Crystal record: RuPtNi2Al4 (R-3m)

This crystal was built from RuIrNi2Al4 (R-3m; itself made from RuCoAl2 by substitution) by replacing Ir by Pt.

How was it computed?
We optimised the atoms and lattice with plane-wave PBE in VASP, keeping the symmetry. For comparison we relaxed it with the machine-learned potential SevenNet-0.

Computing times, on virtual CPUs of a shared server
Method | k-points | One run
PBE (VASP) | 10×10×10 | 89 s on 6 CPUs
r2SCAN (VASP) | 10×10×10 | 5.5 min on 4 CPUs
SevenNet-0 | n/a | under 1 s on 1 CPU
One run is the wall time to compute the 8-atom cell from scratch, at fixed geometry with those k-points, plus any analysis of its bands, orbitals and charges, which differs between methods.

The density of states is a broadened average over interpolated bands, and can be 20% or more from the value at the Fermi level itself. The properties listed below are for a state with no moment on Ni.

Where are the atoms?
The crystal is trigonal, R-3m (No. 166, hexagonal axes), with a = 4.196 Å, c = 20.799 Å. Its sites are Al 6c (0, 0, 0.3776), 6c (0, 0, 0.1263); Ni 6c (0, 0, 0.2476); Ru 3b (0, 0, 1/2); Pt 3a (0, 0, 0).

What does the calculation predict?
Property | Method and value
Formation energy (eV/atom) | PBE gives −0.737, SevenNet-0 gives −0.819
Volume per atom (Å³) | PBE gives 13.22, SevenNet-0 gives 13.10
Bulk modulus (GPa) | SevenNet-0 gives 178
Density of states at E_F (states/eV per atom) | PBE gives 0.58

It has no band gap in PBE.

What is known of its stability?
At 0 K, SevenNet-0 finds no imaginary vibration in a supercell of 32 atoms.